Orthorhombic WGa4 from first principles

This crystal was modelled from MoGa4 (Immm; itself made from CrB4 by substitution) by replacing Mo by W.

The geometry is from PBE (GPAW, 550 eV cutoff) under symmetry constraints. Values from the machine-learned potential PET-OMat-S follow a separate relaxation.

Computing times, on virtual CPUs of a shared server
Method | k-points | One run
PBE (GPAW) | 10×10×10 | 2.7 min on 2 CPUs
PET-OMat-S | n/a | under 1 s on 1 CPU
One run is the wall time to compute the 5-atom cell from scratch, at fixed geometry with those k-points, plus any analysis of its bands, orbitals and charges, which differs between methods.

A machine-learned potential finds that this structure, once disturbed, distorts and gains at least 151 meV per atom. The density of states is a broadened average over interpolated bands, and can be 20% or more from the value at the Fermi level itself.

Property | PBE | PET-OMat-S
Formation energy (eV/atom) | 0.257 | 0.255
Volume per atom (Å³) | 17.73 | 17.53
Bulk modulus (GPa) | n/a | 108
Density of states at E_F (states/eV per atom) | 0.35 | n/a

It has no band gap in PBE, and the states at the Fermi level are mainly W d.

At 0 K, PET-OMat-S finds it unstable, with imaginary vibration in a supercell of 40 atoms (down to 57i cm⁻¹). In PBE it is unstable against its elements.

The crystal is orthorhombic (Immm). Its primitive cell in extended XYZ format, in Å:
5
Lattice="-2.0026 2.9704 3.7265 2.0026 -2.9704 3.7265 2.0026 2.9704 -3.7265" pbc="T T T"
Ga 0 1.299 2.529
Ga 2.003 1.671 -1.197
Ga 0 1.299 4.924
Ga 2.003 1.671 1.197
W 0 0 0